Relaxed structures: PdPtGe

In PdPtGe, a fraction x of the Pt atoms was replaced by Ir. Every composition used one cell of 9 atoms with 3 of these sites, and the atoms and the lattice relaxed.

PdPtGe (Pm), relaxed in revTPSS (VASP):
{"group": "Pm", "cell": {"a": 6.624, "b": 3.525, "c": 6.646, "beta": 119.64}, "sites": [["Ge", "1a", 0.3378, 0, 0.6678], ["Ge", "1a", 0.6659, 0, 0.3339], ["Ge", "1b", 0.0021, 0.5, 0.9999], ["Pd", "1a", 0.7344, 0, 0.0024], ["Pd", "1b", 0.3953, 0.5, 0.9984], ["Pd", "1b", 0.9917, 0.5, 0.3872], ["Pt", "1a", 0.001, 0, 0.7295], ["Pt", "1a", 0.2668, 0, 0.2677], ["Pt", "1b", 0.6051, 0.5, 0.613]]}

PdPtGe (Pm), relaxed in vdW-DF-C09 (SIESTA):
{"group": "Pm", "cell": {"a": 6.665, "b": 3.545, "c": 6.684, "beta": 119.56}, "sites": [["Ge", "1a", 0.3386, 0, 0.6687], ["Ge", "1a", 0.6659, 0, 0.334], ["Ge", "1b", 0.0028, 0.5, 0.0004], ["Pd", "1a", 0.7345, 0, 0.0028], ["Pd", "1b", 0.3953, 0.5, 0.9972], ["Pd", "1b", 0.9891, 0.5, 0.386], ["Pt", "1a", 0.0011, 0, 0.7292], ["Pt", "1a", 0.2671, 0, 0.2685], ["Pt", "1b", 0.6056, 0.5, 0.6132]]}

Pd3IrPt2Ge3 (Pm), relaxed in revTPSS (VASP):
{"group": "Pm", "cell": {"a": 6.437, "b": 3.618, "c": 6.444, "beta": 116.23}, "sites": [["Ge", "1a", 0.3558, 0, 0.6692], ["Ge", "1a", 0.6639, 0, 0.3491], ["Ge", "1b", 0.9976, 0.5, 0.9958], ["Ir", "1b", 0.6128, 0.5, 0.6118], ["Pd", "1a", 0.7385, 0, 0.0089], ["Pd", "1b", 0.3946, 0.5, 0.9857], ["Pd", "1b", 0.9711, 0.5, 0.385], ["Pt", "1a", 0.011, 0, 0.7351], ["Pt", "1a", 0.2547, 0, 0.2595]]}

Pd3IrPt2Ge3 (Pm), relaxed in vdW-DF-C09 (SIESTA):
{"group": "Pm", "cell": {"a": 6.471, "b": 3.637, "c": 6.473, "beta": 115.87}, "sites": [["Ge", "1a", 0.3498, 0, 0.6626], ["Ge", "1a", 0.6695, 0, 0.3582], ["Ge", "1b", 0.9953, 0.5, 0.9973], ["Ir", "1b", 0.6133, 0.5, 0.6159], ["Pd", "1a", 0.0092, 0, 0.7378], ["Pd", "1b", 0.3839, 0.5, 0.9667], ["Pd", "1b", 0.986, 0.5, 0.3958], ["Pt", "1a", 0.2587, 0, 0.2526], ["Pt", "1a", 0.7343, 0, 0.013]]}

Pd3Ir2PtGe3 (Pm), relaxed in vdW-DF-C09 (SIESTA):
{"group": "Pm", "cell": {"a": 6.473, "b": 3.712, "c": 6.505, "beta": 119.51}, "sites": [["Ge", "1a", 0.327, 0, 0.6633], ["Ge", "1a", 0.6655, 0, 0.3301], ["Ge", "1b", 0.0102, 0.5, 0.007], ["Ir", "1a", 0, 0, 0.2585], ["Ir", "1a", 0.2645, 0, 0.0018], ["Pd", "1a", 0.7381, 0, 0.7373], ["Pd", "1b", 0.4033, 0.5, 0.4094], ["Pd", "1b", 0.9905, 0.5, 0.5969], ["Pt", "1b", 0.6009, 0.5, 0.9957]]}

PdIrGe (Pm), relaxed in revTPSS (VASP):
{"group": "Pm", "cell": {"a": 6.408, "b": 3.717, "c": 6.412, "beta": 119.4}, "sites": [["Ge", "1a", 0.3352, 0, 0.6642], ["Ge", "1a", 0.6668, 0, 0.3422], ["Ge", "1b", 0.0008, 0.5, 0.0013], ["Ir", "1a", 0.0076, 0, 0.751], ["Ir", "1a", 0.2589, 0, 0.2626], ["Ir", "1b", 0.6158, 0.5, 0.5905], ["Pd", "1a", 0.7358, 0, 0.0015], ["Pd", "1b", 0.3984, 0.5, 0.9905], ["Pd", "1b", 0.9807, 0.5, 0.3962]]}

PdIrGe (Pm), relaxed in vdW-DF-C09 (SIESTA):
{"group": "Pm", "cell": {"a": 6.42, "b": 3.745, "c": 6.439, "beta": 119.11}, "sites": [["Ge", "1a", 0.3359, 0, 0.6637], ["Ge", "1a", 0.6674, 0, 0.3433], ["Ge", "1b", 0.0018, 0.5, 0.0018], ["Ir", "1a", 0.0072, 0, 0.7508], ["Ir", "1a", 0.259, 0, 0.2614], ["Ir", "1b", 0.6153, 0.5, 0.5932], ["Pd", "1a", 0.7357, 0, 0.0026], ["Pd", "1b", 0.399, 0.5, 0.9872], ["Pd", "1b", 0.9787, 0.5, 0.396]]}
